Crystal record: K2Ca2SbBi (P4mm)

The starting structure is a calculated one from the Open Quantum Materials Database.

We optimised the atoms and lattice with plane-wave r2SCAN in our DFT code, keeping the symmetry. For comparison we relaxed it with the hybrid HSE06 (our DFT code), PBEsol (our DFT code) and the hybrid HISS+SOC (our DFT code).

Computing times, on virtual CPUs of a shared AMD EPYC server
Method | k-points | One run
r2SCAN (our DFT code) | 5×5×3 | 40 s on 1 CPU
PBEsol (our DFT code) | 5×5×3 | 23 s on 1 CPU
SCAN (VASP) | 5×5×3 | not given
HSE06 (our DFT code) | 3×3×2 | 45 s on 1 CPU
HISS+SOC (our DFT code) | 3×3×2 | 3.2 min on 2 CPUs
One run is the wall time to compute the 6-atom cell from scratch, at fixed geometry with those k-points, plus any analysis of its bands, orbitals and charges, which differs between methods. Semilocal runs correct the energies, forces and stresses of HSE06 (our DFT code) and HISS+SOC (our DFT code) for a coarse k-mesh, and a single run's time leaves them out.

HISS is a doubly range-separated hybrid on PBE, with exact exchange only at middle range. The HSE06 k-mesh is coarse, which can put its gap about 0.05 eV off.

The crystal is tetragonal (P4mm). Its primitive cell in JSON:
{"lattice_angstrom": [[5.36, 0.0, 0.0], [0.0, 5.36, 0.0], [0.0, 0.0, 8.3448]], "species": ["K", "K", "Ca", "Ca", "Sb", "Bi"], "fractional": [[0.0, 0.0, 0.0009], [0.5, 0.5, 0.2682], [0.5, 0.0, 0.6395], [0.0, 0.5, 0.6395], [0.5, 0.5, 0.8401], [0.0, 0.0, 0.4285]]}

Property | r2SCAN | HSE06 | PBEsol | HISS+SOC
Band gap (eV) | 1.73 | 1.75 | 1.25 | 1.60
Formation energy (eV/atom) | −0.932 | −0.855 | −0.754 | n/a
Volume per atom (Å³) | 39.96 | 40.20 | 38.76 | 40.30
Mean static permittivity | 12.5 | n/a | 13.8 | n/a
Bulk modulus (GPa) | n/a | 19 | 19 | 19
Harmonic-mean electron mass (m_e) | 0.230 | 0.202 | 0.197 | 0.208
Harmonic-mean hole mass (m_e) | n/a | n/a | 2.28 | n/a

In r2SCAN the gap is indirect; the valence edge is mainly Bi p and Sb p. PBEsol+D3(BJ) in the program GPAW disagrees on the harmonic-mean electron mass, giving 0.614 m_e. AK13 in the program VASP disagrees on the band gap, giving 2.79 eV.

At 0 K, r2SCAN finds no imaginary vibration at the zone centre.